Monoclinic Rb2NaInCl4 from first principles

Rb2NaInCl4 was modelled from K2NaInBr4 (P2/m) by replacing K by Rb, then replacing Br by Cl.

How was it computed?
We optimised the atoms and lattice with plane-wave r2SCAN in our DFT code, keeping the symmetry. We then ran the hybrid HSE06 (VASP) on the result. For comparison we relaxed it with PBEsol (our DFT code) and the machine-learned potential PET-OMat-S.

Computing times, on virtual CPUs of a shared Intel Xeon server
Method | k-points | One run
r2SCAN (our DFT code) | 3×5×3 | 89 s on 1 CPU
PBEsol (our DFT code) | 3×5×3 | 34 s on 1 CPU
revTPSS (VASP) | 3×5×3 | not given
HSE06 (VASP) | 2×3×2 | not given
N12-SX (VASP) | 2×3×2 | not given
HSE06+BSE (VASP) | 3×5×3 | not given
PET-OMat-S | n/a | under 1 s on 1 CPU
One run is the wall time to compute the 8-atom cell from scratch, at fixed geometry with those k-points, plus any analysis of its bands, orbitals and charges, which differs between methods. The time of a method with +BSE in its name includes its semilocal bands and screening, but not the run whose gap it borrows.

Where are the atoms?
data_Rb2NaInCl4
_symmetry_space_group_name_H-M 'P2/m'
_symmetry_Int_Tables_number 10
_cell_length_a 7.668
_cell_length_b 4.468
_cell_length_c 7.845
_cell_angle_alpha 90
_cell_angle_beta 109.17
_cell_angle_gamma 90
loop_
_atom_site_label
_atom_site_fract_x
_atom_site_fract_y
_atom_site_fract_z
Na1 0.5 0.5 0
Rb1 0 0 0
Rb2 0 0.5 0.5
Cl1 0.7219 0 0.2263
Cl2 0.2724 0.5 0.2361
In1 0.5 0 0.5

Rb has 6 Cl at 3.19 to 3.39 Å; Na has 6 Cl at 2.93 to 3.01 Å; In has 6 Cl at 3.15 Å.

What is known of its stability?
At 0 K, r2SCAN finds no imaginary vibration at the zone centre.

What does the calculation predict?
Property | r2SCAN | HSE06 | PBEsol | PET-OMat-S
Band gap (eV) | 3.28 | 3.83 | 2.86 | n/a
Formation energy (eV/atom) | −1.832 | n/a | −1.622 | −1.745
Volume per atom (Å³) | 31.74 | n/a | 30.77 | 33.04
Mean static permittivity | 11.7 | n/a | 10.6 | n/a
Bulk modulus (GPa) | n/a | n/a | 20 | 16
Harmonic-mean electron mass (m_e) | 0.700 | n/a | 0.641 | n/a
Harmonic-mean hole mass (m_e) | 1.57 | n/a | 1.38 | n/a

In r2SCAN the gap is indirect; the valence edge is mainly In s and Cl p. Excitons were added by the Bethe-Salpeter equation (HSE06+BSE, in VASP), on PBEsol bands moved rigidly to the gap of HSE06. The equation's k-mesh and limited bands can put its refractive index 5% off, or 10% near the absorption edge. HSE06's gap is often 1 to 3 eV too narrow in a wide-gap crystal, and about 1 eV in a thin film, which puts the excitons too low by as much, and an index up to 15% too high. In HSE06+BSE, the mean refractive index at 589 nm is 2.03.